Relaxed structures: Ba2PtGa

Films of Ba2PtGa with (11-20) faces were cut to different thicknesses. Each has the bulk's composition, and bare surfaces. The in-plane lattice was held at the bulk's, and all atoms relaxed.

Ba2PtGa (R3m), relaxed in r2SCAN+D3(BJ)-ATM:
{"group": "R3m", "cell": {"a": 4.493, "c": 26.135}, "sites": [["Ba", "3a", 0, 0, 0.0017], ["Ba", "3a", 0, 0, 0.1641], ["Ga", "3a", 0, 0, 0.7496], ["Pt", "3a", 0, 0, 0.4162]]}

The (11-20) surface of Ba2PtGa (R3m), 4.5 Å film, relaxed in r2SCAN:
8
Lattice="9.2269 0.1083 0 -2.299 7.4781 0 0 0 15.2398" pbc="T T F"
Ga 5.044 6.23 6.135
Ba 4.076 2.234 6.414
Ba 8.066 3.526 6.411
Pt 6.707 0.812 7.366
Pt 5.557 4.551 7.874
Ba 2.927 5.973 8.826
Ba 6.916 7.265 8.829
Ga 6.194 2.491 9.104

The (11-20) surface of Ba2PtGa (R3m), 4.5 Å film, relaxed in PBEsol:
8
Lattice="8.8011 0.0001 0 -2.2799 7.4159 0 0 0 15.2398" pbc="T T F"
Ga 4.761 6.027 6.129
Ba 3.811 2.187 6.433
Ba 7.682 3.443 6.43
Pt 6.392 0.716 7.287
Pt 5.252 4.424 7.952
Ba 2.671 5.895 8.806
Ba 6.542 7.151 8.81
Ga 5.901 2.319 9.111

The (11-20) surface of Ba2PtGa (R3m), 4.5 Å film, relaxed in r2SCAN+D3(BJ)-ATM:
8
Lattice="9.0827 0.0772 0 -2.2879 7.442 0 0 0 15.2398" pbc="T T F"
Ga 4.953 6.147 6.13
Ba 3.981 2.208 6.403
Ba 7.944 3.513 6.4
Pt 6.601 0.78 7.335
Pt 5.457 4.501 7.905
Ba 2.837 5.929 8.837
Ba 6.8 7.234 8.839
Ga 6.097 2.426 9.11

The (11-20) surface of Ba2PtGa (R3m), 6.7 Å film, relaxed in r2SCAN:
12
Lattice="9.2269 0.1083 0 -2.299 7.4781 0 0 0 17.4797" pbc="T T F"
Ba 4.052 2.496 6.332
Ba 7.932 3.663 6.342
Ga 5.207 5.777 6.549
Pt 6.735 0.671 6.822
Ba -0.005 0.097 8.74
Ga 6.252 2.125 8.74
Pt 5.641 4.553 8.74
Ba 2.714 6.308 8.74
Pt 6.735 0.671 10.658
Ga 5.207 5.777 10.93
Ba 4.052 2.496 11.148
Ba 7.932 3.663 11.138

The (11-20) surface of Ba2PtGa (R3m), 6.7 Å film, relaxed in PBEsol:
12
Lattice="8.8011 0.0001 0 -2.2799 7.4159 0 0 0 17.4797" pbc="T T F"
Ba 3.797 2.395 6.369
Ba 7.571 3.567 6.381
Ga 4.892 5.643 6.522
Pt 6.426 0.595 6.801
Ba 0.017 0.108 8.74
Ga 5.954 2.012 8.74
Pt 5.305 4.414 8.74
Ba 2.486 6.185 8.74
Pt 6.426 0.595 10.679
Ga 4.892 5.643 10.958
Ba 3.797 2.395 11.111
Ba 7.571 3.567 11.099

The (11-20) surface of Ba2PtGa (R3m), 6.7 Å film, relaxed in r2SCAN+D3(BJ)-ATM:
12
Lattice="9.0827 0.0772 0 -2.2879 7.442 0 0 0 17.4797" pbc="T T F"
Ba 3.956 2.445 6.318
Ba 7.827 3.632 6.334
Ga 5.105 5.725 6.537
Pt 6.628 0.652 6.815
Ba 0.021 0.111 8.74
Ga 6.147 2.096 8.74
Pt 5.529 4.515 8.74
Ba 2.624 6.235 8.74
Pt 6.628 0.652 10.664
Ga 5.105 5.725 10.942
Ba 7.827 3.632 11.146
Ba 3.956 2.445 11.162

The (11-20) surface of Ba2PtGa (R3m), 9.0 Å film, relaxed in r2SCAN:
16
Lattice="9.2269 0.1083 0 -2.299 7.4781 0 0 0 19.7195" pbc="T T F"
Ba 4.088 2.497 6.442
Ba 7.926 3.621 6.408
Ga 5.203 5.826 6.399
Pt 6.732 0.694 6.891
Pt 5.593 4.517 8.518
Ba 2.705 6.265 8.648
Ba 0.001 0.046 8.692
Ga 6.311 2.03 8.929
Ga 5.161 5.769 10.791
Ba -1.149 3.785 11.028
Ba 3.854 2.526 11.071
Pt 6.743 0.778 11.202
Pt 5.583 4.433 12.829
Ga 6.353 2.087 13.32
Ba 2.939 6.236 13.278
Ba 6.777 7.36 13.311

The (11-20) surface of Ba2PtGa (R3m), 9.0 Å film, relaxed in PBEsol:
16
Lattice="8.8011 0.0001 0 -2.2799 7.4159 0 0 0 19.7195" pbc="T T F"
Ga 4.89 5.694 6.388
Ba 3.824 2.39 6.484
Ba 7.575 3.508 6.462
Pt 6.416 0.617 6.882
Pt 5.278 4.402 8.523
Ba 0.038 0.056 8.692
Ba 2.471 6.149 8.652
Ga 5.998 1.932 8.938
Ga 4.859 5.64 10.782
Ba -1.102 3.764 11.027
Ba 3.611 2.441 11.067
Pt 6.418 0.694 11.197
Pt 5.276 4.325 12.837
Ba 2.684 6.097 13.235
Ga 6.03 1.986 13.331
Ba 6.435 7.216 13.258

The (11-20) surface of Ba2PtGa (R3m), 9.0 Å film, relaxed in r2SCAN+D3(BJ)-ATM:
16
Lattice="9.0827 0.0772 0 -2.2879 7.442 0 0 0 19.7195" pbc="T T F"
Ba 3.987 2.456 6.436
Ba 7.823 3.581 6.404
Ga 5.107 5.776 6.393
Pt 6.623 0.67 6.889
Pt 5.492 4.477 8.52
Ba 2.61 6.202 8.648
Ba 0.031 0.057 8.697
Ga 6.2 1.999 8.929
Ga 5.056 5.72 10.791
Ba -1.113 3.778 11.022
Ba 3.754 2.481 11.072
Pt 6.636 0.756 11.199
Pt 5.479 4.391 12.831
Ga 6.251 2.055 13.327
Ba 2.844 6.177 13.284
Ba 6.679 7.302 13.316
